Relaxed structures: SrTa4O11

In SrTa4O11, one O atom in 22 (site 3 of 3) was replaced by C, Si or Ge. All runs used one cell of 32 atoms, in which the atoms and the lattice relaxed.

C substituting for O (site 3 of 3) in SrTa4O11 (P6322), 1 in 22, spin-polarized, relaxed in HSE06:
32
Lattice="6.2224 -0.1042 0.0391 -3.2021 5.5321 0.0243 0.0762 0.0999 12.4539" pbc="T T T"
Ta 3.982 -0.007 0.042
O -0.707 1.282 0.035
Ta -2.101 3.68 0.03
Ta 1.093 2.016 0.071
O 2.238 4.1 0.087
O -0.08 3.686 0.459
O 3.66 0.335 1.944
O 1.476 2.034 1.969
O 4.012 3.075 1.955
Ta 3.068 1.793 3.141
Sr -0.034 3.714 3.131
O 2.508 0.309 4.333
O 4.659 1.998 4.277
O 2.111 3.056 4.328
O -0.069 3.616 5.83
O 0.841 1.377 6.232
Ta 5.162 1.691 6.151
Ta 1.954 3.394 6.247
O 1.476 5.384 6.181
O 3.741 4.212 6.293
Ta -0.924 5.438 6.265
O 3.15 1.776 6.624
C -0.878 2.384 8.144
O 1.562 3.462 8.172
O -0.593 5.186 8.181
Sr 3.077 1.867 9.413
Ta 0.067 3.801 9.448
O 1.033 2.56 10.613
O -1.541 3.618 10.591
O 0.621 5.336 10.614
O 3.18 1.934 12.108
O 1.646 0.138 12.462

C substituting for O (site 3 of 3) in SrTa4O11 (P6322), 1 in 22, spin-polarized, relaxed in PBEsol:
32
Lattice="6.21 -0.0967 0.0373 -3.1892 5.5227 0.0215 0.0723 0.0912 12.4763" pbc="T T T"
O 1.571 0.035 0.01
Ta 3.957 -0.007 0.04
O -0.716 1.291 0.033
Ta -2.087 3.653 0.03
Ta 1.092 2.016 0.069
O 2.239 4.101 0.08
O -0.074 3.68 0.466
O 3.651 0.334 1.948
O 1.472 2.036 1.971
O 4.011 3.072 1.957
Ta 3.061 1.792 3.146
Sr -0.031 3.709 3.133
O 2.508 0.308 4.341
O 4.653 2.012 4.28
O 2.099 3.051 4.333
O -0.058 3.609 5.828
O 0.838 1.361 6.25
Ta 5.148 1.709 6.16
O 1.476 5.376 6.204
Ta 1.955 3.387 6.257
O 3.746 4.194 6.298
Ta -0.9 5.428 6.276
O 3.144 1.768 6.643
C -0.883 2.425 8.131
O 1.559 3.442 8.185
O -0.585 5.183 8.197
Sr 3.081 1.862 9.428
Ta 0.066 3.787 9.464
O 1.033 2.541 10.625
O -1.538 3.593 10.607
O 0.619 5.329 10.625
O 3.167 1.923 12.119

C substituting for O (site 3 of 3) in SrTa4O11 (P6322), 1 in 22, spin-polarized, relaxed in r2SCAN:
32
Lattice="6.2353 -0.0994 0.0379 -3.2045 5.5329 0.024 0.0738 0.0977 12.4744" pbc="T T T"
Ta 3.992 -0.006 0.04
O -0.715 1.294 0.034
Ta -2.099 3.674 0.028
Ta 1.096 2.016 0.072
O 2.248 4.109 0.085
O -0.077 3.689 0.46
O 3.67 0.339 1.946
O 1.48 2.035 1.973
O 4.021 3.083 1.958
Ta 3.077 1.798 3.144
Sr -0.032 3.715 3.135
O 2.512 0.311 4.339
O 4.667 2.005 4.285
O 2.116 3.062 4.334
O -0.063 3.618 5.839
O 0.841 1.371 6.242
Ta 5.173 1.701 6.164
O 1.489 5.388 6.191
Ta 1.963 3.398 6.255
O 3.758 4.206 6.302
Ta -0.921 5.44 6.273
O 3.156 1.776 6.637
C -0.876 2.378 8.16
O 1.566 3.466 8.184
O -0.595 5.188 8.194
Sr 3.082 1.868 9.428
Ta 0.066 3.798 9.459
O 1.032 2.558 10.63
O -1.546 3.619 10.605
O 0.624 5.337 10.63
O 3.183 1.934 12.125
O 1.639 0.137 12.483

C substituting for O (site 3 of 3) in SrTa4O11 (P6322), 1 in 22, spin-polarized, relaxed in r2SCAN+D3(BJ)-ATM:
32
Lattice="6.2256 -0.0996 0.0382 -3.1998 5.5232 0.0238 0.0745 0.0976 12.4576" pbc="T T T"
Ta 3.984 -0.005 0.039
O -0.715 1.294 0.034
Ta -2.096 3.668 0.027
Ta 1.094 2.015 0.072
O 2.243 4.1 0.086
O -0.078 3.684 0.462
O 3.668 0.338 1.946
O 1.473 2.028 1.973
O 4.013 3.081 1.958
Ta 3.071 1.794 3.14
Sr -0.032 3.708 3.131
O 2.504 0.309 4.332
O 4.662 1.998 4.278
O 2.114 3.061 4.326
O -0.064 3.61 5.83
O 0.842 1.369 6.234
Ta 5.164 1.698 6.156
Ta 1.96 3.39 6.247
O 1.486 5.377 6.181
O 3.753 4.195 6.294
Ta -0.92 5.429 6.265
O 3.153 1.772 6.632
C -0.87 2.366 8.153
O 1.568 3.465 8.174
O -0.599 5.18 8.186
Sr 3.079 1.866 9.414
Ta 0.067 3.792 9.446
O 1.031 2.55 10.614
O -1.546 3.616 10.588
O 0.63 5.329 10.613
O 3.179 1.932 12.106
O 1.638 0.137 12.464

Si substituting for O (site 3 of 3) in SrTa4O11 (P6322), 1 in 22, relaxed in HSE06:
32
Lattice="6.2837 0.1081 0.0905 -3.049 5.3916 -0.0026 0.1793 0.0988 12.3784" pbc="T T T"
O -0.764 1.461 -0.001
Ta 1.162 1.942 0.073
O 0.095 3.693 0.462
O 3.773 0.422 1.972
O 1.622 2.11 1.954
O 4.16 3.205 1.973
Ta 3.232 1.908 3.124
Sr 0.047 3.679 3.095
O 4.829 2.045 4.239
O 2.45 0.48 4.349
O 2.259 3.173 4.319
O 0.077 3.63 5.788
O 4.62 0.14 6.02
Ta 5.041 2.198 6.227
Ta 2.099 3.733 6.17
Ta -0.735 5.47 6.222
O 4.056 4.162 6.255
O 0.679 1.282 6.568
O 3.127 1.946 6.641
O 1.762 3.596 8.079
O -0.416 5.131 8.11
Si -0.138 1.336 8.239
Sr 3.286 1.977 9.338
Ta 0.281 3.769 9.361
O -1.332 3.462 10.405
O 0.844 5.286 10.547
O 1.341 2.68 10.64
O 3.377 2.028 12.074
O 1.729 0.153 12.375
Ta 4.276 0.202 12.427
Ta -1.721 3.562 12.359
O 2.732 4.422 12.439

Si substituting for O (site 3 of 3) in SrTa4O11 (P6322), 1 in 22, relaxed in PBEsol:
32
Lattice="6.266 0.0954 0.0863 -3.0512 5.3891 -0.0063 0.1702 0.0852 12.401" pbc="T T T"
Ta 1.162 1.949 0.067
O 0.088 3.676 0.468
O 3.762 0.407 1.973
O 1.613 2.099 1.96
O 4.15 3.189 1.973
Ta 3.212 1.893 3.126
Sr 0.046 3.673 3.098
O 4.823 2.036 4.249
O 2.444 0.47 4.348
O 2.239 3.154 4.322
O 0.063 3.629 5.791
O 4.596 0.136 6.044
Ta 5.016 2.186 6.221
Ta 2.077 3.706 6.18
Ta -0.735 5.463 6.229
O 4.028 4.161 6.256
O 0.679 1.306 6.568
O 3.118 1.94 6.679
O 1.74 3.589 8.093
O -0.45 5.121 8.127
Si -0.125 1.332 8.249
Sr 3.252 1.95 9.349
Ta 0.253 3.751 9.376
O -1.358 3.434 10.414
O 0.839 5.261 10.544
O 1.316 2.653 10.651
O 3.356 1.995 12.078
O 1.737 0.127 12.389
Ta 4.235 0.173 12.446
O -0.59 1.526 12.396
Ta -1.732 3.537 12.381
O 2.699 4.373 12.46

Si substituting for O (site 3 of 3) in SrTa4O11 (P6322), 1 in 22, relaxed in r2SCAN:
32
Lattice="6.2965 0.1011 0.0893 -3.0614 5.4003 -0.0025 0.1768 0.0974 12.404" pbc="T T T"
Ta 1.163 1.948 0.073
O 0.089 3.695 0.465
O 3.783 0.42 1.975
O 1.623 2.105 1.96
O 4.164 3.208 1.976
Ta 3.236 1.906 3.127
Sr 0.046 3.684 3.103
O 4.84 2.042 4.247
O 2.259 3.172 4.325
O 2.453 0.478 4.356
O 0.07 3.633 5.8
O 4.635 0.136 6.031
Ta 5.045 2.192 6.234
Ta 2.097 3.73 6.18
Ta -0.745 5.474 6.235
O 4.055 4.168 6.267
O 0.683 1.291 6.589
O 3.134 1.944 6.661
O 1.759 3.604 8.095
O -0.428 5.136 8.127
Si -0.134 1.342 8.253
Sr 3.28 1.973 9.36
Ta 0.272 3.767 9.381
O -1.346 3.465 10.423
O 0.842 5.288 10.565
O 1.335 2.682 10.663
O 3.379 2.021 12.096
O 1.728 0.148 12.394
Ta 4.28 0.194 12.45
O -0.586 1.552 12.401
Ta -1.734 3.567 12.384
O 2.724 4.409 12.465

Si substituting for O (site 3 of 3) in SrTa4O11 (P6322), 1 in 22, relaxed in r2SCAN+D3(BJ)-ATM:
32
Lattice="6.2807 0.0997 0.088 -3.0548 5.3938 -0.0023 0.1742 0.0964 12.3834" pbc="T T T"
Ta 1.16 1.946 0.073
O 0.088 3.688 0.467
O 3.777 0.416 1.974
O 1.615 2.098 1.96
O 4.153 3.206 1.975
Ta 3.228 1.903 3.121
Sr 0.045 3.68 3.099
O 4.833 2.034 4.241
O 2.437 0.477 4.345
O 2.255 3.171 4.316
O 0.071 3.628 5.788
O 4.616 0.137 6.02
Ta 5.034 2.187 6.225
Ta 2.093 3.725 6.17
Ta -0.741 5.468 6.222
O 4.044 4.165 6.255
O 0.679 1.29 6.58
O 3.124 1.942 6.653
O 1.758 3.604 8.084
O -0.434 5.131 8.115
Si -0.134 1.333 8.245
Sr 3.268 1.968 9.342
Ta 0.266 3.761 9.362
O -1.352 3.46 10.402
O 0.841 5.281 10.542
O 1.329 2.678 10.644
O 3.368 2.017 12.073
O 1.73 0.146 12.37
Ta 4.262 0.191 12.427
O -0.587 1.546 12.378
Ta -1.733 3.563 12.362
O 2.713 4.4 12.444

Ge substituting for O (site 3 of 3) in SrTa4O11 (P6322), 1 in 22, relaxed in HSE06:
32
Lattice="6.3135 0.0905 0.0905 -3.0794 5.3718 0.0135 0.1787 0.1362 12.4069" pbc="T T T"
O -0.769 1.472 0.007
Ta 4.136 0.107 0.06
Ta 1.172 1.958 0.079
O 0.08 3.691 0.476
O 3.79 0.425 1.974
O 1.627 2.107 1.967
O 4.176 3.191 1.988
Ta 3.232 1.908 3.131
Sr 0.038 3.665 3.114
O 4.822 2.056 4.272
O 2.249 3.149 4.33
O 2.495 0.461 4.354
O 0.051 3.636 5.812
O 1.643 5.489 6.033
Ta 5.093 2.159 6.237
Ta 2.082 3.68 6.189
Ta -0.807 5.467 6.239
O 4.056 4.121 6.297
O 0.71 1.326 6.451
O 3.165 1.915 6.659
O 1.735 3.563 8.106
O -0.42 5.12 8.131
Ge -0.182 1.256 8.396
Sr 3.263 2.026 9.362
Ta 0.278 3.818 9.394
O -1.342 3.507 10.451
O 0.828 5.316 10.595
O 1.339 2.714 10.675
O 3.388 2.054 12.11
O 1.7 0.203 12.406
Ta -1.737 3.601 12.393
O 2.715 4.416 12.485

Ge substituting for O (site 3 of 3) in SrTa4O11 (P6322), 1 in 22, relaxed in PBEsol:
32
Lattice="6.2793 0.066 0.0873 -3.0836 5.3793 0.008 0.1708 0.1191 12.4373" pbc="T T T"
O -0.76 1.445 0.002
Ta 4.087 0.086 0.061
Ta 1.17 1.97 0.073
O 2.493 4.235 0.077
O 0.066 3.674 0.481
O 3.762 0.403 1.976
O 1.606 2.094 1.974
O 4.152 3.168 1.986
Ta 3.199 1.888 3.138
Sr 0.032 3.662 3.119
O 4.801 2.035 4.282
O 2.22 3.13 4.337
O 2.474 0.449 4.357
O 0.024 3.638 5.806
O 1.568 5.478 6.064
Ta 5.047 2.136 6.24
Ta 2.039 3.641 6.205
O 3.998 4.128 6.298
Ta -0.802 5.46 6.251
O 0.713 1.366 6.455
O 3.14 1.908 6.71
O 1.714 3.556 8.128
O -0.452 5.109 8.152
Ge -0.162 1.242 8.394
Sr 3.225 1.987 9.38
Ta 0.251 3.802 9.414
O -1.364 3.482 10.468
O 0.814 5.29 10.599
O 1.306 2.679 10.687
O 3.36 2.014 12.117
O 1.718 0.173 12.431
Ta -1.749 3.584 12.422

Ge substituting for O (site 3 of 3) in SrTa4O11 (P6322), 1 in 22, relaxed in r2SCAN:
32
Lattice="6.32 0.0808 0.0899 -3.091 5.3841 0.0127 0.1773 0.1334 12.4325" pbc="T T T"
O -0.767 1.463 0.004
Ta 4.136 0.1 0.06
Ta 1.172 1.965 0.079
O 0.072 3.694 0.478
O 3.794 0.42 1.977
O 1.624 2.102 1.973
O 4.175 3.192 1.99
Ta 3.229 1.905 3.136
Sr 0.035 3.672 3.121
O 4.827 2.053 4.28
O 2.246 3.149 4.337
O 2.493 0.459 4.363
O 0.043 3.642 5.822
O 1.636 5.493 6.046
Ta 5.094 2.149 6.245
Ta 2.076 3.674 6.201
O 4.047 4.131 6.309
Ta -0.815 5.472 6.253
O 0.714 1.34 6.471
O 3.169 1.913 6.681
O 1.731 3.568 8.122
O -0.43 5.127 8.148
Ge -0.181 1.262 8.41
Sr 3.259 2.018 9.383
Ta 0.271 3.818 9.413
O -1.353 3.508 10.469
O 0.822 5.318 10.614
O 1.333 2.714 10.696
O 3.388 2.046 12.131
O 1.704 0.197 12.426
Ta -1.749 3.609 12.417
O 2.704 4.403 12.51

Ge substituting for O (site 3 of 3) in SrTa4O11 (P6322), 1 in 22, relaxed in r2SCAN+D3(BJ)-ATM:
32
Lattice="6.3003 0.0785 0.0877 -3.0833 5.381 0.0124 0.1727 0.1303 12.4136" pbc="T T T"
Ta 4.115 0.097 0.057
Ta 1.167 1.963 0.078
O 0.072 3.688 0.48
O 3.786 0.417 1.975
O 1.613 2.095 1.972
O 4.161 3.19 1.987
Ta 3.22 1.9 3.131
Sr 0.034 3.67 3.117
O 2.475 0.458 4.35
O 4.818 2.042 4.271
O 2.241 3.148 4.328
O 0.039 3.638 5.807
O 1.609 5.489 6.038
Ta 5.078 2.145 6.237
Ta 2.068 3.67 6.192
Ta -0.806 5.468 6.241
O 4.03 4.132 6.295
O 0.712 1.342 6.461
O 3.156 1.913 6.676
O 1.727 3.569 8.111
O -0.438 5.122 8.137
Ge -0.179 1.255 8.397
Sr 3.242 2.009 9.366
Ta 0.261 3.811 9.396
O -1.362 3.502 10.449
O 0.818 5.31 10.59
O 1.324 2.71 10.678
O 3.372 2.039 12.109
O 1.707 0.191 12.404
O -0.591 1.588 12.415
Ta -1.75 3.603 12.398
O 2.69 4.394 12.491
